Relaxed structures: NdRhSi3

Films of NdRhSi3 with (100) faces were cut to different thicknesses. Each has the bulk's composition, and bare surfaces. The in-plane lattice was held at the bulk's, and all atoms relaxed.

NdRhSi3 (I4mm), spin-polarized, relaxed in mBEEF (VASP):
{"group": "I4mm", "cell": {"a": 4.179, "c": 9.789}, "sites": [["Nd", "2a", 0, 0, 0.9997], ["Rh", "2a", 0, 0, 0.6537], ["Si", "2a", 0, 0, 0.4121], ["Si", "4b", 0, 0.5, 0.2645]]}

The (100) surface of NdRhSi3 (I4mm), 4.2 Å film, spin-polarized, relaxed in PBEsol (our DFT code):
10
Lattice="4.1625 0 0 0 9.7958 0 0 0 15.0812" pbc="T T F"
Si 0 7.15 6.367
Rh 2.081 8.314 6.4
Si 2.081 0.946 6.587
Si 0 2.388 6.553
Nd 2.081 4.767 6.621
Si 0 5.844 8.494
Si 2.081 7.286 8.529
Nd 0 9.665 8.46
Si 2.081 2.252 8.714
Rh 0 3.417 8.681

The (100) surface of NdRhSi3 (I4mm), 4.2 Å film, spin-polarized, relaxed in mBEEF (VASP):
10
Lattice="4.1791 0 0 0 9.7899 0 0 0 15.0812" pbc="T T F"
Si 0 7.199 6.366
Rh 2.09 8.312 6.397
Nd 2.09 4.739 6.509
Si 0 2.344 6.562
Si 2.09 0.956 6.685
Si 0 5.851 8.396
Si 2.09 7.239 8.52
Nd 0 9.634 8.572
Si 2.09 2.304 8.715
Rh 0 3.417 8.685
